Tetragonal Ho9Co2P4 from first principles

The starting structure is that of Zr9Co2P4 (P4/mbm), with Zr replaced by Ho.

Method
VASP relaxed the atoms and the lattice in PBE, with PBE PAW potentials (P, Co, Ho_3), a 520 eV cutoff, Gaussian smearing of 0.1 eV and 2×2×7 k-points along the computed cell's own vectors. The spins are collinear and spin–orbit coupling is left out, so no moment has an orbital part. An atom's moment is the part within a sphere round it, so the atoms' moments needn't add up to the cell's.

Computing times, on virtual CPUs of a shared server
Method | k-points | Work | Runs | Total CPU time
PBE (VASP) | 2×2×7 | 1 cell of 30 atoms, relaxed | 5 | 9.8 h
A total includes any relaxation, mostly from another method's geometry, and further runs for band edges, spin states, other properties or references, whose cells and meshes can differ.

The 4f electrons of Ho are frozen in the core, as in Ho³⁺, so no computed moment includes theirs. By Hund's rules the free ion has 10 μB, from spin and orbit together, and a crystal's field can lower that. The PBE formation energy is against the pure elements, each relaxed by the same method, and has no fitted corrections. In a test on known compounds, such values lay typically 0.05 eV per atom from measured enthalpies, and over 0.18 in one case of ten. It doesn't show whether the crystal is stable against other compounds.

Results
Net spin moment of the 30-atom cell, without the 4f electrons of Ho: PBE gives 0.01 μB
Formation energy: PBE gives −0.897 eV/atom
Volume: PBE gives 21.62 Å³ per atom

In PBE the state given has no atom with a moment of 0.1 μB or more, and no gap or one of under 0.1 eV. Its spins started with sizes of 2.5 μB on Co. The crystal was first relaxed from a start with parallel spins, and two other patterns of signs were then tried at that geometry. Both ended with much the same moments as the first. An order that wasn't tried may lie lower. The relaxation kept the symmetry of the atoms and their starting spins. Any distortions of under 0.02 Å were then averaged out.

Structure
The crystal is tetragonal, P4/mbm (No. 127), with a = 12.825 Å, c = 3.942 Å. These and the sites are of the conventional cell, and the computed one has 30 atoms.

Element | Site | Position | Spin moment in PBE, without the 4f electrons of Ho (μB)
P | 8i | 0.0489, 0.2248, 0 | 0.00
Co | 4g | 0.2309, 0.2691, 0 | 0.00
Ho | 8j | 0.1795, 0.1158, 1/2 | 0.00
Ho | 4h | 0.1220, 0.3780, 1/2 | 0.00
Ho | 2a | 0, 0, 0 | 0.00
Ho | 4g | 0.3931, 0.1069, 0 | 0.00